Mg2GaAsN4 (Pmn21)

Mg2GaAsN4 was derived from Mg2GaPN4 (Pmn21) by replacing P by As.

Our DFT code relaxed the cell in r2SCAN, with our DFT code's soft PAW datasets, plane waves to 500 eV, Gaussian smearing of 0.02 eV. That geometry also served for the hybrid HSE06 (VASP). A copy was also relaxed with PBEsol (our DFT code) and the machine-learned potential PET-MAD-S 1.6.

Computing times, on virtual CPUs of a shared AMD EPYC server
Method | k-points | One run
r2SCAN (our DFT code) | 4×4×5 | 68 s on 1 CPU
PBEsol (our DFT code) | 4×4×5 | 34 s on 1 CPU
HSE06 (VASP) | 2×3×3 | not given
PET-MAD-S 1.6 | n/a | under 1 s on 1 CPU
One run is the wall time to compute the 16-atom cell from scratch, at fixed geometry with those k-points, plus any analysis of its bands, orbitals and charges, which differs between methods.

data_Mg2GaAsN4
_symmetry_space_group_name_H-M 'Pmn21'
_symmetry_Int_Tables_number 31
_cell_length_a 6.317
_cell_length_b 5.747
_cell_length_c 5.189
_cell_angle_alpha 90
_cell_angle_beta 90
_cell_angle_gamma 90
loop_
_atom_site_label
_atom_site_fract_x
_atom_site_fract_y
_atom_site_fract_z
N1 0 0.6285 0.8804
N2 0 0.3458 0.3531
N3 0.2359 0.1821 0.9038
Mg1 0.2516 0.1689 0.5
As1 0 0.3388 0.008
Ga1 0 0.6515 0.5056

Mg has 4 N at 2.03 to 2.10 Å; Ga has 4 N at 1.93 to 1.99 Å; As has 4 N at 1.79 to 1.82 Å.

At 0 K, r2SCAN finds no imaginary vibration at the zone centre.

Property | r2SCAN | HSE06 | PBEsol | PET-MAD-S 1.6
Band gap (eV) | 2.63 | 3.59 | 2.04 | n/a
Formation energy (eV/atom) | −0.642 | n/a | −0.562 | −0.671
Volume per atom (Å³) | 11.77 | n/a | 11.81 | 11.80
Mean static permittivity | 8.7 | n/a | 9.3 | n/a
Bulk modulus (GPa) | n/a | n/a | 149 | 149
Harmonic-mean electron mass (m_e) | 0.238 | n/a | 0.223 | n/a

In r2SCAN the gap is direct; the valence edge is mainly N p; the conduction edge is mainly N s and Mg s. Local-orbital LDA in the program SIESTA disagrees on the formation energy, giving −0.870 eV/atom.